Mg3HfTiMnN6 (C2)

Mg3HfTiMnN6 was built from Mg3HfTi2N6 (C2/m) by replacing 50% of the Ti by Mn in an ordered pattern.

How was it computed?
The geometry is from r2SCAN (VASP, 520 eV cutoff) under symmetry constraints. Single-point runs followed with the hybrid HSE06 (VASP). Values from PBEsol (VASP) follow a separate relaxation.

Computing times, on virtual CPUs of a shared Intel Xeon server
Method | k-points | One run
r2SCAN (VASP) | 5×5×5 | not given
PBEsol (VASP) | 5×5×5 | not given
LAK (VASP) | 5×5×5 | not given
TASK (VASP) | 5×5×5 | not given
HSE12 (VASP) | 3×3×3 | not given
HSE06 (VASP) | 3×3×3 | not given
PBEsol+DMFT (w2dynamics) | 8×8×6 | 17 min on 8 CPUs
One run is the wall time to compute the 12-atom cell from scratch, at fixed geometry with those k-points, plus any analysis of its bands, orbitals and charges, which differs between methods. Semilocal runs correct the energies, forces and stresses of HSE12 (VASP) and HSE06 (VASP) for a coarse k-mesh, and a single run's time leaves them out. DMFT's k-points and times are for primitive cells, which can have fewer atoms, and one run covers its bands and all the iterations of its loop.

The formation energy's elemental references include antiferromagnetic fcc Mn. The HSE06 k-mesh is coarse, which can put its gap about 0.05 eV off. The spins were started parallel, and another order may lie lower.

Where are the atoms?
The crystal is monoclinic (C2). Its primitive cell in POSCAR format:
Mg3HfTiMnN6
1.0
2.6287 -4.5564 0.0018
2.6287 4.5564 0.0018
-1.7451 0 5.0207
N Mg Mn Ti Hf
6 3 1 1 1
Direct
0.231 0.235 0.7339
0.765 0.769 0.2661
0.9199 0.5732 0.7319
0.0766 0.4194 0.2696
0.4268 0.0801 0.2681
0.5806 0.9234 0.7304
0.9974 0.0026 0
0.6708 0.3292 0
0.3314 0.6686 0
0.8334 0.1666 0.5
0.1668 0.8332 0.5
0.5003 0.4997 0.5

What does the calculation predict?
Property | r2SCAN | HSE06 | PBEsol
Band gap (eV) | 0.82 | 1.52 | 0.24
Formation energy (eV/atom) | −1.391 | n/a | −1.249
Spin moment per atom (μB) | 0.25 | 0.25 | 0.25
Volume per atom (Å³) | 10.03 | n/a | 9.92

In r2SCAN the valence edge is mainly N p; the conduction edge is mainly Mn d and Ti d. Dynamical mean-field theory (PBEsol+DMFT in w2dynamics; U = 6.8 eV and J = 0.76 eV on Mn d; a static U of 6 eV on N p) describes the paramagnet at 600 K. Such results depend on U and J, and a gap is typically 0.6 eV off. The paramagnet is an insulator, whose states are 16% Mn d just below the gap and 50% just above. It has a gap of about 1.3 eV and unscreened d moments of up to 3.0 μB.

What is known of its stability?
At 0 K, PBEsol finds no imaginary vibration at the zone centre. Its r2SCAN energy of mixing from Mg3HfTi2N6 and Mg3HfMn2N6 in the C2/m structure is +8 meV/atom.